Relaxed structures: PbSi5

Hydrostatic pressure was applied to PbSi5. The atoms and the lattice relaxed at each pressure.

PbSi5 (Fmm2), at 0.5 GPa, relaxed in r2SCAN (VASP):
{"group": "Fmm2", "cell": {"a": 3.971, "b": 9.597, "c": 30.172}, "sites": [["Pb", "4a", 0, 0, 0.3971], ["Pb", "4a", 0, 0, 0.7229], ["Si", "4a", 0, 0, 0.0606], ["Si", "4a", 0, 0, 0.2785], ["Si", "4a", 0, 0, 0.6036], ["Si", "4a", 0, 0, 0.9529], ["Si", "8c", 0, 0.181, 0.0064], ["Si", "8c", 0, 0.184, 0.33], ["Si", "8c", 0, 0.184, 0.6558]]}

PbSi5 (Fmm2), at 0.5 GPa, relaxed in PBEsol (VASP):
{"group": "Fmm2", "cell": {"a": 3.958, "b": 9.588, "c": 30.167}, "sites": [["Pb", "4a", 0, 0, 0.397], ["Pb", "4a", 0, 0, 0.7225], ["Si", "4a", 0, 0, 0.0606], ["Si", "4a", 0, 0, 0.2785], ["Si", "4a", 0, 0, 0.6035], ["Si", "4a", 0, 0, 0.9533], ["Si", "8c", 0, 0.1811, 0.0066], ["Si", "8c", 0, 0.1836, 0.33], ["Si", "8c", 0, 0.1839, 0.6556]]}

PbSi5 (Fmm2), at 1 GPa, relaxed in r2SCAN (VASP):
{"group": "Fmm2", "cell": {"a": 3.964, "b": 9.572, "c": 30.1}, "sites": [["Pb", "4a", 0, 0, 0.3971], ["Pb", "4a", 0, 0, 0.7229], ["Si", "4a", 0, 0, 0.0606], ["Si", "4a", 0, 0, 0.2785], ["Si", "4a", 0, 0, 0.6036], ["Si", "4a", 0, 0, 0.9529], ["Si", "8c", 0, 0.1811, 0.0064], ["Si", "8c", 0, 0.1841, 0.33], ["Si", "8c", 0, 0.1841, 0.6558]]}

PbSi5 (Fmm2), at 1 GPa, relaxed in PBEsol (VASP):
{"group": "Fmm2", "cell": {"a": 3.952, "b": 9.56, "c": 30.087}, "sites": [["Pb", "4a", 0, 0, 0.397], ["Pb", "4a", 0, 0, 0.7225], ["Si", "4a", 0, 0, 0.0606], ["Si", "4a", 0, 0, 0.2785], ["Si", "4a", 0, 0, 0.6035], ["Si", "4a", 0, 0, 0.9532], ["Si", "8c", 0, 0.1812, 0.0066], ["Si", "8c", 0, 0.1837, 0.3301], ["Si", "8c", 0, 0.184, 0.6556]]}

PbSi5 (Fmm2), at 2 GPa, relaxed in r2SCAN (VASP):
{"group": "Fmm2", "cell": {"a": 3.951, "b": 9.523, "c": 29.962}, "sites": [["Pb", "4a", 0, 0, 0.2771], ["Pb", "4a", 0, 0, 0.6029], ["Si", "4a", 0, 0, 0.0472], ["Si", "4a", 0, 0, 0.3965], ["Si", "4a", 0, 0, 0.7216], ["Si", "4a", 0, 0, 0.9394], ["Si", "8c", 0, 0.1813, 0.9936], ["Si", "8c", 0, 0.1842, 0.67], ["Si", "8c", 0, 0.1842, 0.3441]]}

PbSi5 (Fmm2), at 2 GPa, relaxed in PBEsol (VASP):
{"group": "Fmm2", "cell": {"a": 3.94, "b": 9.506, "c": 29.938}, "sites": [["Pb", "4a", 0, 0, 0.3971], ["Pb", "4a", 0, 0, 0.7226], ["Si", "4a", 0, 0, 0.0607], ["Si", "4a", 0, 0, 0.2784], ["Si", "4a", 0, 0, 0.6034], ["Si", "4a", 0, 0, 0.9531], ["Si", "8c", 0, 0.1815, 0.0066], ["Si", "8c", 0, 0.1838, 0.3301], ["Si", "8c", 0, 0.1841, 0.6557]]}
